Relaxed structures: As2Se3

One point defect at a time was put into As2Se3: Se-on-As antisite (3-fold site); Se vacancy (site 1 of 3). The perfect cell has 30 atoms. Its lattice was held, and the atoms relaxed.

A neutral Se-on-As antisite (3-fold site) in As2Se3 (C2/m), 30-atom cell, relaxed in PBE+D3(BJ) (VASP):
30
Lattice="-6.6173 -5.625 0.1494 6.6173 -5.625 -0.1494 -0.7673 0 9.2425" pbc="T T T"
Se -1.719 -9.376 0.376
Se -1.719 -5.624 0.376
Se -1.675 -1.875 0.368
As 2.564 -7.5 1.24
As 2.503 -3.767 1.241
As -4.114 -5.608 1.39
Se 0.176 -7.5 2.611
Se 0.147 -3.738 2.631
Se -6.47 -5.637 2.781
Se 3.412 -5.619 3.003
Se -3.223 -7.5 3.166
Se -3.205 -3.756 3.153
As 1.174 -9.369 4.026
As 1.174 -5.631 4.026
As 1.148 -1.875 4.044
As -1.897 -9.348 5.172
As -1.897 -5.652 5.172
Se -1.852 -1.875 5.514
Se 2.413 -7.5 5.976
Se 2.448 -3.746 5.991
Se -4.17 -5.629 6.141
Se 5.759 -5.405 6.545
Se -0.89 -7.5 6.556
Se -0.858 -3.97 6.694
As 3.281 -5.59 7.897
As -3.384 -7.5 8.009
As -3.336 -3.785 8.046
Se 0.903 -9.368 8.841
Se 0.903 -5.632 8.841
Se 0.895 -1.875 8.812

A neutral Se vacancy (site 1 of 3) in As2Se3 (C2/m), 30-atom cell, relaxed in PBE+D3(BJ) (VASP):
29
Lattice="-6.6173 -5.625 0.1494 6.6173 -5.625 -0.1494 -0.7673 0 9.2425" pbc="T T T"
Se -1.676 -9.407 0.391
Se -1.701 -5.633 0.412
Se -1.691 -1.922 0.378
As 2.497 -7.444 1.187
As 2.579 -3.86 1.167
As -4.132 -5.551 1.324
Se 0.134 -7.531 2.651
Se 0.137 -3.766 2.721
Se -6.47 -5.693 2.835
Se 3.402 -5.681 3.019
Se -3.228 -3.727 3.215
Se -3.192 -7.462 3.313
As 1.152 -9.422 4.052
As 1.177 -5.658 4.077
As 1.088 -1.937 4.15
As -2.11 -9.045 4.946
As -2.044 -5.444 5.14
As -1.807 -1.58 5.748
Se 2.442 -7.541 6.045
Se 2.434 -3.78 6.013
Se -4.239 -5.612 6.233
Se -0.986 -7.413 6.469
Se -0.97 -3.705 6.731
As 3.534 -5.865 7.669
As -3.307 -7.548 8.063
As -3.331 -3.819 8.052
Se 0.836 -9.426 8.842
Se 0.922 -1.876 8.844
Se 0.9 -5.629 8.879
